Computed properties of CaCdZnSb2 (P3m1)

The starting structure is that of CaZn2As2 (P-3m1), with half of the Zn replaced by Cd and As replaced by Sb in one ordered arrangement.

Method
The geometry is from PBEsol (VASP, 450 eV cutoff) under symmetry constraints. Values from the machine-learned potential PET-MAD-S 1.6 follow a separate relaxation.

Computing times, on virtual CPUs of a shared server
Method | k-points | One run
PBEsol (VASP) | 10×10×5 | 3.1 min on 1 CPU
PET-MAD-S 1.6 | n/a | under 1 s on 1 CPU
One run is the wall time to compute the 5-atom cell from scratch, at fixed geometry with those k-points, plus any analysis of its bands, orbitals and charges, which differs between methods.

The density of states is a broadened average over interpolated bands, and can be 20% or more from the value at the Fermi level itself. The orbitals' densities at the program's own Fermi level add up to more than the PBEsol density of states. Two such values in three are over 10% too low, and some by half.

Structure
The crystal is trigonal (P3m1). Its primitive cell in JSON:
{"lattice_angstrom": [[4.5341, 0.0, 0.0], [-2.2671, 3.9267, 0.0], [0.0, 0.0, 7.4431]], "species": ["Ca", "Zn", "Cd", "Sb", "Sb"], "fractional": [[0.0, 0.0, 0.9997], [0.6667, 0.3333, 0.3664], [0.3333, 0.6667, 0.629], [0.3333, 0.6667, 0.2467], [0.6667, 0.3333, 0.7583]]}

Properties
Formation energy (eV/atom): PBEsol gives −0.419, PET-MAD-S 1.6 gives −0.556
Volume per atom (Å³): PBEsol gives 26.50, PET-MAD-S 1.6 gives 27.33
Bulk modulus (GPa): PET-MAD-S 1.6 gives 44
Density of states at E_F (states/eV per atom): PBEsol gives 0.03

It has no band gap in PBEsol.

Stability
At 0 K, PET-MAD-S 1.6 finds no imaginary vibration in a supercell of 40 atoms.